Relaxed structures: ZrSnPtSe6

In ZrSnPtSe6, one Pt atom in 4 was replaced by Ga or Sb. All runs used one cell of 36 atoms, in which the atoms and the lattice relaxed.

Ga substituting for Pt in ZrSnPtSe6 (P3m1), 1 in 4, relaxed in r2SCAN+D3(BJ) (VASP):
{"group": "P3m1", "cell": {"a": 7.557, "c": 17.535}, "sites": [["Ga", "1a", 0, 0, 0.6661], ["Pt", "3d", 0.5001, 0.0001, 0.6628], ["Se", "1b", "1/3", "2/3", 0.2548], ["Se", "1b", "1/3", "2/3", 0.5918], ["Se", "1b", "1/3", "2/3", 0.9028], ["Se", "1c", "2/3", "1/3", 0.0811], ["Se", "1c", "2/3", "1/3", 0.4361], ["Se", "1c", "2/3", "1/3", 0.7347], ["Se", "3d", 0.1662, 0.3323, 0.0809], ["Se", "3d", 0.1665, 0.3329, 0.436], ["Se", "3d", 0.1717, 0.3435, 0.7385], ["Se", "3d", 0.3325, 0.1662, 0.2542], ["Se", "3d", 0.3337, 0.1669, 0.9013], ["Se", "3d", 0.3413, 0.1707, 0.5889], ["Sn", "1a", 0, 0, 0.3448], ["Sn", "3d", 0.5004, 0.0007, 0.3451], ["Zr", "1a", 0, 0, 0.9909], ["Zr", "3d", 0.0005, 0.5003, 0.9915]]}

Ga substituting for Pt in ZrSnPtSe6 (P3m1), 1 in 4, relaxed in rev-vdW-DF2 (VASP):
{"group": "P3m1", "cell": {"a": 7.601, "c": 17.275}, "sites": [["Ga", "1a", 0, 0, 0.6664], ["Pt", "3d", 0.5001, 0.0002, 0.6609], ["Se", "1b", "1/3", "2/3", 0.2533], ["Se", "1b", "1/3", "2/3", 0.5877], ["Se", "1b", "1/3", "2/3", 0.9009], ["Se", "1c", "2/3", "1/3", 0.0831], ["Se", "1c", "2/3", "1/3", 0.4417], ["Se", "1c", "2/3", "1/3", 0.735], ["Se", "3d", 0.166, 0.3319, 0.0827], ["Se", "3d", 0.1664, 0.3329, 0.4411], ["Se", "3d", 0.1725, 0.3449, 0.7387], ["Se", "3d", 0.3323, 0.1661, 0.2525], ["Se", "3d", 0.3341, 0.167, 0.8991], ["Se", "3d", 0.3417, 0.1709, 0.5853], ["Sn", "1a", 0, 0, 0.3461], ["Sn", "3d", 0.5004, 0.0009, 0.3465], ["Zr", "1a", 0, 0, 0.9906], ["Zr", "3d", 0.0006, 0.5003, 0.9916]]}

Sb substituting for Pt in ZrSnPtSe6 (P3m1), 1 in 4, relaxed in r2SCAN+D3(BJ) (VASP):
{"group": "P3m1", "cell": {"a": 7.555, "c": 17.935}, "sites": [["Pt", "3d", 0.5, 0.0001, 0.6677], ["Sb", "1a", 0, 0, 0.668], ["Se", "1b", "1/3", "2/3", 0.2504], ["Se", "1b", "1/3", "2/3", 0.5951], ["Se", "1b", "1/3", "2/3", 0.9068], ["Se", "1c", "2/3", "1/3", 0.0814], ["Se", "1c", "2/3", "1/3", 0.4269], ["Se", "1c", "2/3", "1/3", 0.7402], ["Se", "3d", 0.1662, 0.3323, 0.0808], ["Se", "3d", 0.1671, 0.3342, 0.4284], ["Se", "3d", 0.1787, 0.3574, 0.7452], ["Se", "3d", 0.3321, 0.166, 0.2504], ["Se", "3d", 0.3337, 0.1669, 0.9047], ["Se", "3d", 0.357, 0.1785, 0.5902], ["Sn", "1a", 0, 0, 0.3395], ["Sn", "3d", 0.5001, 0.0002, 0.3384], ["Zr", "1a", 0, 0, 0.9931], ["Zr", "3d", 0.5, 0.0001, 0.9937]]}

Sb substituting for Pt in ZrSnPtSe6 (P3m1), 1 in 4, relaxed in rev-vdW-DF2 (VASP):
{"group": "P3m1", "cell": {"a": 7.603, "c": 17.552}, "sites": [["Pt", "3d", 0.5, 0.0001, 0.666], ["Sb", "1a", 0, 0, 0.6666], ["Se", "1b", "1/3", "2/3", 0.2494], ["Se", "1b", "1/3", "2/3", 0.5909], ["Se", "1b", "1/3", "2/3", 0.9032], ["Se", "1c", "2/3", "1/3", 0.0828], ["Se", "1c", "2/3", "1/3", 0.4338], ["Se", "1c", "2/3", "1/3", 0.7408], ["Se", "3d", 0.1661, 0.3322, 0.082], ["Se", "3d", 0.1674, 0.3349, 0.4353], ["Se", "3d", 0.1785, 0.357, 0.7457], ["Se", "3d", 0.3322, 0.1661, 0.2495], ["Se", "3d", 0.334, 0.167, 0.9009], ["Se", "3d", 0.3562, 0.1781, 0.5862], ["Sn", "1a", 0, 0, 0.3424], ["Sn", "3d", 0.0001, 0.5001, 0.341], ["Zr", "1a", 0, 0, 0.9919], ["Zr", "3d", 0.5001, 0.0003, 0.9927]]}
